Computed properties of SnCSi6 (P-42m)

SnCSi6 was derived from SnGeSi6 (P-42m; itself made from GeSi7 by substitution) by replacing Ge by C.

Method
PBE: plane-wave DFT (VASP), gave the structure
B3PW91: hybrid DFT (PySCF), at the PBE geometry
MACE-MPA-0: machine-learned potential, relaxed for itself

Computing times, on virtual CPUs of a shared server
Method | k-points | One run
PBE (VASP) | 5×5×5 | not given
r2SCAN (VASP) | 5×5×5 | not given
B3PW91 (PySCF) | 3×3×3 | 17 min on 1 CPU
MACE-MPA-0 | n/a | under 1 s on 1 CPU
One run is the wall time to compute the 8-atom cell from scratch, at fixed geometry with those k-points, plus any analysis of its bands, orbitals and charges, which differs between methods.

The formation energy's elemental references include diamond-cubic C.

Structure
Tetragonal, P-42m (No. 111), with a = 5.378 Å, c = 5.255 Å
Si 4n (0.212, 0.212, 0.766), 2f (0, 1/2, 1/2)
C 1a (0, 0, 0)
Sn 1d (1/2, 1/2, 0)

Properties
Band gap (eV): PBE gives 0.00, B3PW91 gives 0.98
Formation energy (eV/atom): PBE gives 0.307, MACE-MPA-0 gives 0.245
Volume per atom (Å³): PBE gives 18.99, MACE-MPA-0 gives 18.77
Bulk modulus (GPa): PBE gives 90, MACE-MPA-0 gives 74
Highest TO phonon at Γ (cm⁻¹): PBE gives 551, MACE-MPA-0 gives 464

It has no band gap in PBE. The tight-binding model GFN1-xTB has no result, as it failed a test of convergence.

Stability
At 0 K, PBE finds no imaginary vibration at the zone centre. In PBE it is unstable against its elements.